Relaxed structures: In6N5As

One point defect at a time was put into In6N5As: In vacancy (site 2 of 6); In vacancy (site 3 of 6); In vacancy (site 6 of 6). The perfect cell has 36 atoms. Its lattice was held, and the atoms relaxed.

In6N5As (P3m1), relaxed in PBEsol (VASP):
{"group": "P3m1", "cell": {"a": 3.624, "c": 18.124}, "sites": [["As", "1b", "1/3", "2/3", 0.8816], ["In", "1b", "1/3", "2/3", 0.0301], ["In", "1b", "1/3", "2/3", 0.338], ["In", "1b", "1/3", "2/3", 0.647], ["In", "1c", "2/3", "1/3", 0.1842], ["In", "1c", "2/3", "1/3", 0.4922], ["In", "1c", "2/3", "1/3", 0.8018], ["N", "1b", "1/3", "2/3", 0.2175], ["N", "1b", "1/3", "2/3", 0.528], ["N", "1c", "2/3", "1/3", 0.063], ["N", "1c", "2/3", "1/3", 0.3724], ["N", "1c", "2/3", "1/3", 0.6842]]}

A neutral In vacancy (site 2 of 6) in In6N5As (P3m1), 36-atom cell, relaxed in r2SCAN (VASP):
{"group": "P31m", "cell": {"a": 6.309, "c": 18.134}, "sites": [["As", "1a", 0, 0, 0.0133], ["As", "2b", "1/3", "2/3", 0.8707], ["In", "1a", 0, 0, 0.3375], ["In", "1a", 0, 0, 0.6413], ["In", "2b", "1/3", "2/3", 0.0199], ["In", "2b", "1/3", "2/3", 0.3321], ["In", "2b", "1/3", "2/3", 0.6494], ["In", "3c", 0, 0.6624, 0.4901], ["In", "3c", 0, 0.675, 0.178], ["In", "3c", 0, 0.7254, 0.8038], ["N", "1a", 0, 0, 0.2174], ["N", "1a", 0, 0, 0.5218], ["N", "2b", "1/3", "2/3", 0.209], ["N", "2b", "1/3", "2/3", 0.528], ["N", "3c", 0, 0.6633, 0.3688], ["N", "3c", 0, 0.6711, 0.6838], ["N", "3c", 0, 0.7092, 0.0556]]}

A neutral In vacancy (site 2 of 6) in In6N5As (P3m1), 36-atom cell, relaxed in PBEsol (VASP):
{"group": "P31m", "cell": {"a": 6.277, "c": 18.124}, "sites": [["As", "1a", 0, 0, 0.0126], ["As", "2b", "1/3", "2/3", 0.8711], ["In", "1a", 0, 0, 0.3373], ["In", "1a", 0, 0, 0.6412], ["In", "2b", "1/3", "2/3", 0.0199], ["In", "2b", "1/3", "2/3", 0.332], ["In", "2b", "1/3", "2/3", 0.6494], ["In", "3c", 0, 0.6624, 0.49], ["In", "3c", 0, 0.6747, 0.1778], ["In", "3c", 0, 0.7261, 0.8036], ["N", "1a", 0, 0, 0.2173], ["N", "1a", 0, 0, 0.522], ["N", "2b", "1/3", "2/3", 0.2092], ["N", "2b", "1/3", "2/3", 0.5283], ["N", "3c", 0, 0.6634, 0.369], ["N", "3c", 0, 0.6712, 0.684], ["N", "3c", 0, 0.7077, 0.0555]]}

A neutral In vacancy (site 3 of 6) in In6N5As (P3m1), 36-atom cell, spin-polarized, relaxed in r2SCAN (VASP):
{"group": "P31m", "cell": {"a": 6.309, "c": 18.134}, "sites": [["As", "3c", 0, 0.328, 0.885], ["In", "1a", 0, 0, 0.2004], ["In", "1a", 0, 0, 0.7994], ["In", "2b", "1/3", "2/3", 0.1844], ["In", "2b", "1/3", "2/3", 0.4887], ["In", "2b", "1/3", "2/3", 0.8036], ["In", "3c", 0, 0.3285, 0.0388], ["In", "3c", 0, 0.3344, 0.6449], ["In", "3c", 0, 0.3355, 0.3366], ["N", "1a", 0, 0, 0.0701], ["N", "1a", 0, 0, 0.3334], ["N", "1a", 0, 0, 0.6834], ["N", "2b", "1/3", "2/3", 0.0615], ["N", "2b", "1/3", "2/3", 0.3696], ["N", "2b", "1/3", "2/3", 0.688], ["N", "3c", 0, 0.3451, 0.2132], ["N", "3c", 0, 0.3811, 0.5314]]}

A neutral In vacancy (site 3 of 6) in In6N5As (P3m1), 36-atom cell, spin-polarized, relaxed in PBEsol (VASP):
{"group": "P31m", "cell": {"a": 6.277, "c": 18.124}, "sites": [["As", "3c", 0, 0.3266, 0.8857], ["In", "1a", 0, 0, 0.201], ["In", "1a", 0, 0, 0.7979], ["In", "2b", "1/3", "2/3", 0.1845], ["In", "2b", "1/3", "2/3", 0.4891], ["In", "2b", "1/3", "2/3", 0.8028], ["In", "3c", 0, 0.3282, 0.0391], ["In", "3c", 0, 0.3348, 0.6442], ["In", "3c", 0, 0.3363, 0.3369], ["N", "1a", 0, 0, 0.0711], ["N", "1a", 0, 0, 0.3327], ["N", "1a", 0, 0, 0.6826], ["N", "2b", "1/3", "2/3", 0.0617], ["N", "2b", "1/3", "2/3", 0.3701], ["N", "2b", "1/3", "2/3", 0.6876], ["N", "3c", 0, 0.3453, 0.2135], ["N", "3c", 0, 0.3777, 0.5308]]}

A neutral In vacancy (site 6 of 6) in In6N5As (P3m1), 36-atom cell, spin-polarized, relaxed in r2SCAN (VASP):
{"group": "P31m", "cell": {"a": 6.309, "c": 18.134}, "sites": [["As", "1a", 0, 0, 0.8892], ["As", "2b", "1/3", "2/3", 0.8802], ["In", "1a", 0, 0, 0.0557], ["In", "1a", 0, 0, 0.6446], ["In", "2b", "1/3", "2/3", 0.0315], ["In", "2b", "1/3", "2/3", 0.3368], ["In", "2b", "1/3", "2/3", 0.6464], ["In", "3c", 0, 0.6627, 0.1868], ["In", "3c", 0, 0.668, 0.4899], ["In", "3c", 0, 0.677, 0.8015], ["N", "1a", 0, 0, 0.1822], ["N", "1a", 0, 0, 0.5275], ["N", "2b", "1/3", "2/3", 0.2168], ["N", "2b", "1/3", "2/3", 0.5297], ["N", "3c", 0, 0.6284, 0.3749], ["N", "3c", 0, 0.654, 0.0619], ["N", "3c", 0, 0.6685, 0.6849]]}

A neutral In vacancy (site 6 of 6) in In6N5As (P3m1), 36-atom cell, spin-polarized, relaxed in PBEsol (VASP):
{"group": "P31m", "cell": {"a": 6.277, "c": 18.124}, "sites": [["As", "1a", 0, 0, 0.8904], ["As", "2b", "1/3", "2/3", 0.881], ["In", "1a", 0, 0, 0.0566], ["In", "1a", 0, 0, 0.6438], ["In", "2b", "1/3", "2/3", 0.0322], ["In", "2b", "1/3", "2/3", 0.3376], ["In", "2b", "1/3", "2/3", 0.6457], ["In", "3c", 0, 0.6623, 0.1875], ["In", "3c", 0, 0.668, 0.4891], ["In", "3c", 0, 0.6778, 0.8006], ["N", "1a", 0, 0, 0.1821], ["N", "1a", 0, 0, 0.5272], ["N", "2b", "1/3", "2/3", 0.2175], ["N", "2b", "1/3", "2/3", 0.5293], ["N", "3c", 0, 0.6321, 0.3744], ["N", "3c", 0, 0.654, 0.0625], ["N", "3c", 0, 0.6685, 0.6844]]}
